Relaxed structures: CdZn2S3

Films of CdZn2S3 with (010) faces were cut to different thicknesses. Each has the bulk's composition, and bare surfaces. Indices refer to the conventional cell of the ordered crystal (Cc). On the cubic axes of the simpler crystal in which Zn and Cd aren't told apart, (010) is of the type {110}. The in-plane lattice was held at the bulk's, and all atoms relaxed.

CdZn2S3 (Cc), relaxed in r2SCAN (VASP):
{"group": "Cc", "cell": {"a": 6.785, "b": 11.811, "c": 6.759, "beta": 109.05}, "sites": [["Cd", "4a", 0.0001, 0.0869, 0.0011], ["S", "4a", 0.3614, 0.4052, 0.106], ["S", "4a", 0.3641, 0.2374, 0.6291], ["S", "4a", 0.3952, 0.0814, 0.1312], ["Zn", "4a", 0.4981, 0.2452, 0.997], ["Zn", "4a", 0.4998, 0.0831, 0.498]]}

CdZn2S3 (Cc), relaxed in PBEsol (GPAW):
{"group": "Cc", "cell": {"a": 6.737, "b": 11.71, "c": 6.716, "beta": 109.15}, "sites": [["Cd", "4a", 0.4999, 0.4133, 0.5005], ["S", "4a", 0.3621, 0.4059, 0.1069], ["S", "4a", 0.3649, 0.2382, 0.6291], ["S", "4a", 0.3938, 0.0816, 0.1309], ["Zn", "4a", 0.4986, 0.2455, 0.9971], ["Zn", "4a", 0.4994, 0.083, 0.498]]}

The (010) surface of CdZn2S3 (Cc), 5.9 Å film, relaxed in r2SCAN (VASP):
12
Lattice="6.7589 0.0048 0 -2.2191 6.4123 0 0 0 16.9445" pbc="T T F"
S 2.361 0.901 6.443
S 4.486 3.907 6.438
Cd -2.069 6.318 6.84
Zn 2.451 3.092 6.924
S 0.97 4.154 8.315
Zn 3.234 0.117 8.474
Zn 5.504 3.325 8.47
S 5.459 0.95 8.63
Zn -2.038 6.296 10.021
Cd 2.42 3.114 10.105
S 2.216 0.698 10.506
S 4.631 4.11 10.502

The (010) surface of CdZn2S3 (Cc), 5.9 Å film, relaxed in PBEsol (GPAW):
12
Lattice="6.716 0 0 -2.2095 6.3641 0 0 0 16.9445" pbc="T T F"
S 2.343 0.886 6.442
S 4.461 3.873 6.439
Zn 2.429 3.07 6.935
Cd -2.045 6.257 6.889
S 0.955 4.126 8.323
Zn 3.205 0.125 8.473
Zn 5.458 3.307 8.471
S 5.418 0.944 8.621
Zn -2.034 6.252 10.009
Cd 2.418 3.075 10.055
S 2.207 0.691 10.506
S 4.597 4.068 10.503

The (010) surface of CdZn2S3 (Cc), 11.7 Å film, relaxed in r2SCAN (VASP):
24
Lattice="6.7589 0.0048 0 -2.2191 6.4123 0 0 0 22.7996" pbc="T T F"
S 4.528 3.885 6.343
S 2.403 0.873 6.423
Cd -1.993 6.256 6.92
Zn 2.535 3.052 6.956
Zn 5.592 3.255 8.294
S 1.037 4.107 8.31
Zn 3.327 0.065 8.379
S 5.513 0.926 8.627
S 4.564 4.143 10.241
S 2.202 0.708 10.384
Cd 2.196 3.252 10.43
Zn 6.7 0.052 10.471
Zn 3.321 0.05 12.329
S 5.582 0.71 12.416
Cd 5.575 3.255 12.37
S 1.184 4.14 12.559
S 2.134 0.923 14.172
Zn 6.706 0.068 14.421
Zn 2.212 3.252 14.506
S 4.416 4.109 14.489
Zn -0.844 3.049 15.843
Cd 1.387 6.259 15.879
S 5.783 0.875 16.377
S 1.148 3.883 16.457

The (010) surface of CdZn2S3 (Cc), 11.7 Å film, relaxed in PBEsol (GPAW):
24
Lattice="6.716 0 0 -2.2095 6.3641 0 0 0 22.7996" pbc="T T F"
S 4.495 3.852 6.377
S 2.384 0.853 6.453
Zn 2.513 3.02 7.013
Cd -1.971 6.195 6.991
Zn 5.548 3.229 8.325
Zn 3.308 0.068 8.407
S 1.021 4.077 8.354
S 5.48 0.914 8.651
S 4.526 4.106 10.259
S 2.189 0.714 10.39
Cd 2.181 3.23 10.439
Zn 6.662 0.052 10.487
Zn 3.304 0.052 12.313
S 5.547 0.714 12.41
Cd 5.539 3.23 12.36
S 1.168 4.106 12.54
S 2.122 0.914 14.149
Zn 6.666 0.068 14.392
S 4.379 4.077 14.445
Zn 2.19 3.229 14.474
Zn -0.844 3.02 15.787
Cd 1.387 6.195 15.809
S 5.742 0.853 16.347
S 1.137 3.852 16.423

The (010) surface of CdZn2S3 (Cc), 17.6 Å film, relaxed in r2SCAN (VASP):
36
Lattice="6.7589 0.0048 0 -2.2191 6.4123 0 0 0 28.6547" pbc="T T F"
S 4.534 3.864 6.31
S 2.426 0.843 6.405
Zn 2.543 3.023 6.924
Cd -1.975 6.232 6.886
Zn 5.597 3.248 8.265
S 1.049 4.091 8.273
Zn 3.363 0.05 8.366
S 5.542 0.914 8.591
S 4.588 4.127 10.224
Zn 6.741 0.039 10.424
S 2.236 0.695 10.371
Cd 2.217 3.239 10.379
Zn 3.342 0.04 12.337
S 5.596 0.711 12.345
Cd 5.591 3.248 12.379
S 1.197 4.132 12.504
S 2.172 0.906 14.177
Zn -0.013 0.044 14.27
Zn 2.257 3.252 14.385
S 4.442 4.114 14.478
S 5.686 0.928 16.151
Cd 3.321 0.039 16.275
Zn 5.612 3.249 16.318
S 1.107 3.915 16.31
Zn 2.252 3.243 18.23
Cd 6.706 0.035 18.276
S 4.506 3.904 18.284
S 2.318 0.919 18.431
S 1.053 4.118 20.064
Zn -1.126 3.254 20.289
Zn 3.327 0.039 20.39
S 5.538 0.887 20.382
Zn -1.946 6.227 21.731
Cd 2.514 3.028 21.768
S 4.696 4.051 22.25
S 2.264 0.655 22.345

The (010) surface of CdZn2S3 (Cc), 17.6 Å film, relaxed in PBEsol (GPAW):
36
Lattice="6.716 0 0 -2.2095 6.3641 0 0 0 28.6547" pbc="T T F"
S 4.519 3.833 6.379
S 2.409 0.838 6.455
Zn 2.533 3.006 7.007
Cd -1.949 6.178 6.977
Zn 5.567 3.215 8.334
S 1.041 4.064 8.346
Zn 3.327 0.055 8.414
S 5.502 0.897 8.634
S 4.556 4.084 10.275
S 2.213 0.696 10.403
Cd 2.209 3.211 10.417
Zn 6.689 0.033 10.457
Zn 3.321 0.039 12.346
S 5.556 0.71 12.365
Cd 5.555 3.219 12.406
S 1.181 4.095 12.509
S 2.152 0.889 14.18
Zn 6.692 0.038 14.276
Zn 2.229 3.22 14.378
S 4.405 4.071 14.475
S 5.643 0.913 16.146
Cd 3.302 0.037 16.248
Zn 5.575 3.221 16.308
S 1.093 3.892 16.29
Cd 6.672 0.029 18.237
Zn 2.226 3.215 18.197
S 4.467 3.878 18.252
S 2.302 0.902 18.379
S 1.039 4.079 20.021
Zn 5.58 3.237 20.24
Zn 3.314 0.033 20.321
S 5.503 0.882 20.309
Zn -1.929 6.188 21.647
Cd 2.514 2.996 21.678
S 4.662 4.02 22.2
S 2.265 0.651 22.276
